Relaxed structures: Au5Cu4Ga2

Films of Au5Cu4Ga2 with (100) faces were cut to different thicknesses. Each has the bulk's composition, and bare surfaces. Indices refer to the conventional cell of the ordered crystal (C2/m). The in-plane lattice was held at the bulk's, and all atoms relaxed.

The (100) surface of Au5Cu4Ga2 (C2/m), 4.3 Å film, relaxed in PBEsol:
11
Lattice="3.8588 0 0 0 9.8044 0 0 0 16.8671" pbc="T T F"
Au 0 7.87 6.757
Au 0 4.602 7.143
Ga 1.929 2.829 7.246
Cu 1.929 6.309 7.477
Cu 0 1.149 7.816
Au 1.929 8.824 8.434
Cu 0 6.694 9.051
Cu 1.929 1.534 9.39
Ga 1.929 5.014 9.621
Au 0 3.241 9.724
Au 0 9.777 10.11

The (100) surface of Au5Cu4Ga2 (C2/m), 8.6 Å film, relaxed in PBEsol:
22
Lattice="3.8588 0 0 0 9.8044 0 0 0 21.1466" pbc="T T F"
Au 0 8.052 6.604
Cu 1.929 6.477 7.154
Au 0 4.717 7.422
Ga 1.929 2.714 7.613
Cu 0 0.962 8.048
Au 1.929 9.045 8.246
Cu 0 6.992 8.925
Ga 1.929 5.179 9.258
Au 0 3.008 9.663
Cu 1.929 1.244 9.936
Au 0 9.323 10.41
Au 1.929 7.344 10.737
Cu 0 5.619 11.211
Au 1.929 3.855 11.484
Ga 0 1.684 11.889
Cu 1.929 9.676 12.221
Au 0 7.622 12.901
Cu 1.929 5.901 13.099
Ga 0 4.149 13.533
Au 1.929 2.146 13.724
Cu 0 0.385 13.992
Au 1.929 8.615 14.542

The (100) surface of Au5Cu4Ga2 (C2/m), 12.8 Å film, relaxed in PBEsol:
33
Lattice="3.8588 0 0 0 9.8044 0 0 0 25.4261" pbc="T T F"
Au 0 7.932 6.58
Cu 1.929 6.398 7.235
Au 0 4.584 7.464
Ga 1.929 2.683 7.589
Cu 0 1.094 8.063
Au 1.929 9.123 8.082
Cu 0 6.906 8.9
Ga 1.929 5.092 9.338
Cu 1.929 1.269 9.88
Au 0 3.05 9.856
Au 0 9.334 10.234
Au 1.929 7.344 10.664
Cu 0 5.644 11.196
Au 1.929 3.908 11.709
Ga 0 1.53 11.943
Cu 1.929 9.611 12.194
Au 0 7.843 12.713
Cu 1.929 6.075 13.232
Ga 0 4.352 13.483
Au 1.929 1.974 13.717
Cu 0 0.238 14.23
Au 1.929 8.343 14.762
Au 0 6.353 15.192
Cu 1.929 4.613 15.546
Au 0 2.832 15.571
Ga 1.929 0.79 16.088
Cu 0 8.78 16.526
Au 1.929 6.563 17.344
Cu 0 4.788 17.363
Ga 1.929 3.2 17.837
Au 0 1.298 17.962
Cu 1.929 9.289 18.191
Au 0 7.755 18.846
